Relaxed structures: FePd3

In FePd3, every Fe atom was replaced by Al, Ru or Hf. Each began in the structure of FePd3, and the atoms and the lattice relaxed within its symmetry.

FePd3 (Pm-3m), spin-polarized, relaxed in r2SCAN (VASP):
{"group": "Pm-3m", "cell": {"a": 3.864}, "sites": [["Fe", "1a", 0, 0, 0], ["Pd", "3c", 0, 0.5, 0.5]]}

FePd3 (Pm-3m), spin-polarized, relaxed in TM (VASP):
{"group": "Pm-3m", "cell": {"a": 3.839}, "sites": [["Fe", "1a", 0, 0, 0], ["Pd", "3c", 0, 0.5, 0.5]]}

FePd3 (Pm-3m), spin-polarized, relaxed in LAK (VASP):
{"group": "Pm-3m", "cell": {"a": 3.955}, "sites": [["Fe", "1a", 0, 0, 0], ["Pd", "3c", 0, 0.5, 0.5]]}

FePd3 (Pm-3m), spin-polarized, relaxed in HSE06 (VASP):
{"group": "Pm-3m", "cell": {"a": 3.872}, "sites": [["Fe", "1a", 0, 0, 0], ["Pd", "3c", 0, 0.5, 0.5]]}

AlPd3 (Pm-3m), unstable to distortion according to a learned potential, relaxed in TM (VASP):
{"group": "Pm-3m", "cell": {"a": 3.858}, "sites": [["Al", "1a", 0, 0, 0], ["Pd", "3c", 0, 0.5, 0.5]]}

RuPd3 (Pm-3m), relaxed in r2SCAN (VASP):
{"group": "Pm-3m", "cell": {"a": 3.877}, "sites": [["Pd", "3c", 0, 0.5, 0.5], ["Ru", "1a", 0, 0, 0]]}

RuPd3 (Pm-3m), relaxed in TM (VASP):
{"group": "Pm-3m", "cell": {"a": 3.86}, "sites": [["Pd", "3c", 0, 0.5, 0.5], ["Ru", "1a", 0, 0, 0]]}

RuPd3 (Pm-3m), relaxed in LAK (VASP):
{"group": "Pm-3m", "cell": {"a": 3.972}, "sites": [["Pd", "3c", 0, 0.5, 0.5], ["Ru", "1a", 0, 0, 0]]}

HfPd3 (Pm-3m), relaxed in TM (VASP):
{"group": "Pm-3m", "cell": {"a": 3.962}, "sites": [["Hf", "1a", 0, 0, 0], ["Pd", "3c", 0, 0.5, 0.5]]}

HfPd3 (Pm-3m), relaxed in HSE06 (VASP):
{"group": "Pm-3m", "cell": {"a": 3.974}, "sites": [["Hf", "1a", 0, 0, 0], ["Pd", "3c", 0, 0.5, 0.5]]}

RuPd3 (Pm-3m), held on the lattice of FePd3, relaxed in r2SCAN (VASP):
{"group": "Pm-3m", "cell": {"a": 3.863}, "sites": [["Pd", "3c", 0, 0.5, 0.5], ["Ru", "1a", 0, 0, 0]]}

RuPd3 (Pm-3m), held on the lattice of FePd3, relaxed in PBEsol (VASP):
{"group": "Pm-3m", "cell": {"a": 3.825}, "sites": [["Pd", "3c", 0, 0.5, 0.5], ["Ru", "1a", 0, 0, 0]]}

RuPd3 (Pm-3m), held on the lattice of FePd3, relaxed in TM (VASP):
{"group": "Pm-3m", "cell": {"a": 3.839}, "sites": [["Pd", "3c", 0, 0.5, 0.5], ["Ru", "1a", 0, 0, 0]]}

RuPd3 (Pm-3m), held on the lattice of FePd3, relaxed in LAK (VASP):
{"group": "Pm-3m", "cell": {"a": 3.955}, "sites": [["Pd", "3c", 0, 0.5, 0.5], ["Ru", "1a", 0, 0, 0]]}
